Relaxed structures: HfSnSe2Te2

In a sheet of HfSnSe2Te2, every Hf atom was replaced by Ti, Zr or Nb. Each began in the structure of HfSnSe2Te2, and the atoms and the in-plane lattice relaxed within its symmetry.

A sheet of TiSnSe2Te2, relaxed in PBE (VASP):
6
Lattice="6.9155 0 0 0 3.7787 0 0 0 16.3734" pbc="T T F"
Se 2.29 0 6.554
Se 5.615 1.889 6.575
Ti 3.438 1.889 7.792
Sn 6.879 0 8.164
Te 4.387 0 9.772
Te 1.595 1.889 9.911

A sheet of NbSnSe2Te2, relaxed in PBE (VASP):
6
Lattice="7.2404 0 0 0 3.7525 0 0 0 16.4188" pbc="T T F"
Se 2.363 0 6.579
Se 5.858 1.876 6.625
Nb 3.651 1.876 7.783
Sn 7.186 0 8.287
Te 4.641 0 9.759
Te 1.644 1.876 9.866

A sheet of TiSnSe2Te2, held on the lattice of HfSnSe2Te2, relaxed in PBE (VASP):
6
Lattice="7.0423 0 0 0 3.8695 0 0 0 16.3791" pbc="T T F"
Se 2.335 0 6.586
Se 5.725 1.935 6.626
Ti 3.503 1.935 7.765
Sn 7.003 0 8.199
Te 4.436 0 9.74
Te 1.646 1.935 9.878
